Relaxed structures: Al6AsN5

In Al6AsN5, every Al atom was replaced by Sc or In. Each began in the structure of Al6AsN5, and the atoms and the lattice relaxed within its symmetry.

Al6AsN5 (P31m), relaxed in LAK (VASP):
{"group": "P31m", "cell": {"a": 5.656, "c": 5.204}, "sites": [["Al", "1a", 0, 0, 0.9101], ["Al", "2b", "1/3", "2/3", 0.0152], ["Al", "3c", 0, 0.6068, 0.5211], ["As", "1a", 0, 0, 0.3806], ["N", "2b", "1/3", "2/3", 0.386], ["N", "3c", 0, 0.6432, 0.8846]]}

Al6AsN5 (P31m), relaxed in PBEsol0 (VASP):
{"group": "P31m", "cell": {"a": 5.601, "c": 5.162}, "sites": [["Al", "1a", 0, 0, 0.9111], ["Al", "2b", "1/3", "2/3", 0.0153], ["Al", "3c", 0, 0.6049, 0.5212], ["As", "1a", 0, 0, 0.3803], ["N", "2b", "1/3", "2/3", 0.3851], ["N", "3c", 0, 0.6444, 0.8847]]}

Al6AsN5 (P31m), relaxed in HSE06 (VASP):
{"group": "P31m", "cell": {"a": 5.626, "c": 5.189}, "sites": [["Al", "1a", 0, 0, 0.9121], ["Al", "2b", "1/3", "2/3", 0.0152], ["Al", "3c", 0, 0.6053, 0.5211], ["As", "1a", 0, 0, 0.3804], ["N", "2b", "1/3", "2/3", 0.3852], ["N", "3c", 0, 0.6443, 0.8844]]}

Sc6AsN5 (P31m), relaxed in PBEsol (our DFT code):
{"group": "P31m", "cell": {"a": 6.35, "c": 5.307}, "sites": [["As", "1a", 0, 0, 0.4138], ["N", "2b", "1/3", "2/3", 0.3914], ["N", "3c", 0, 0.6502, 0.895], ["Sc", "1a", 0, 0, 0.9203], ["Sc", "2b", "1/3", "2/3", 0.9977], ["Sc", "3c", 0, 0.6073, 0.5042]]}

Sc6AsN5 (P31m), relaxed in LAK (VASP):
{"group": "P31m", "cell": {"a": 6.417, "c": 5.508}, "sites": [["As", "1a", 0, 0, 0.4087], ["N", "2b", "1/3", "2/3", 0.3884], ["N", "3c", 0, 0.6494, 0.891], ["Sc", "1a", 0, 0, 0.9187], ["Sc", "2b", "1/3", "2/3", 0.0027], ["Sc", "3c", 0, 0.6072, 0.5091]]}

Sc6AsN5 (P31m), relaxed in PBEsol0 (VASP):
{"group": "P31m", "cell": {"a": 6.338, "c": 5.339}, "sites": [["As", "1a", 0, 0, 0.4117], ["N", "2b", "1/3", "2/3", 0.3908], ["N", "3c", 0, 0.6496, 0.8934], ["Sc", "1a", 0, 0, 0.9191], ["Sc", "2b", "1/3", "2/3", 0.9996], ["Sc", "3c", 0, 0.6069, 0.5061]]}

Sc6AsN5 (P31m), relaxed in HSE06 (VASP):
{"group": "P31m", "cell": {"a": 6.353, "c": 5.44}, "sites": [["As", "1a", 0, 0, 0.4094], ["N", "2b", "1/3", "2/3", 0.3887], ["N", "3c", 0, 0.6492, 0.891], ["Sc", "1a", 0, 0, 0.9176], ["Sc", "2b", "1/3", "2/3", 0.0025], ["Sc", "3c", 0, 0.6054, 0.5092]]}

In6AsN5 (P31m), relaxed in PBEsol (our DFT code):
{"group": "P31m", "cell": {"a": 6.329, "c": 5.916}, "sites": [["As", "1a", 0, 0, 0.3778], ["In", "1a", 0, 0, 0.9373], ["In", "2b", "1/3", "2/3", 0.0139], ["In", "3c", 0, 0.6174, 0.5183], ["N", "2b", "1/3", "2/3", 0.3809], ["N", "3c", 0, 0.6515, 0.8836]]}

In6AsN5 (P31m), relaxed in LAK (VASP):
{"group": "P31m", "cell": {"a": 6.439, "c": 6.003}, "sites": [["As", "1a", 0, 0, 0.3804], ["In", "1a", 0, 0, 0.9419], ["In", "2b", "1/3", "2/3", 0.0128], ["In", "3c", 0, 0.6186, 0.5167], ["N", "2b", "1/3", "2/3", 0.3816], ["N", "3c", 0, 0.6515, 0.8829]]}

In6AsN5 (P31m), relaxed in PBEsol0 (VASP):
{"group": "P31m", "cell": {"a": 6.279, "c": 5.859}, "sites": [["As", "1a", 0, 0, 0.3784], ["In", "1a", 0, 0, 0.9386], ["In", "2b", "1/3", "2/3", 0.0138], ["In", "3c", 0, 0.6179, 0.5175], ["N", "2b", "1/3", "2/3", 0.3812], ["N", "3c", 0, 0.6518, 0.8835]]}

In6AsN5 (P31m), relaxed in HSE06 (VASP):
{"group": "P31m", "cell": {"a": 6.337, "c": 5.905}, "sites": [["As", "1a", 0, 0, 0.3793], ["In", "1a", 0, 0, 0.9391], ["In", "2b", "1/3", "2/3", 0.0137], ["In", "3c", 0, 0.618, 0.5169], ["N", "2b", "1/3", "2/3", 0.3816], ["N", "3c", 0, 0.6517, 0.8834]]}

In6AsN5 (P31m), relaxed in LDA (SIESTA):
{"group": "P31m", "cell": {"a": 6.305, "c": 5.901}, "sites": [["As", "1a", 0, 0, 0.3777], ["In", "1a", 0, 0, 0.9384], ["In", "2b", "1/3", "2/3", 0.0138], ["In", "3c", 0, 0.6177, 0.5184], ["N", "2b", "1/3", "2/3", 0.3805], ["N", "3c", 0, 0.6515, 0.8834]]}
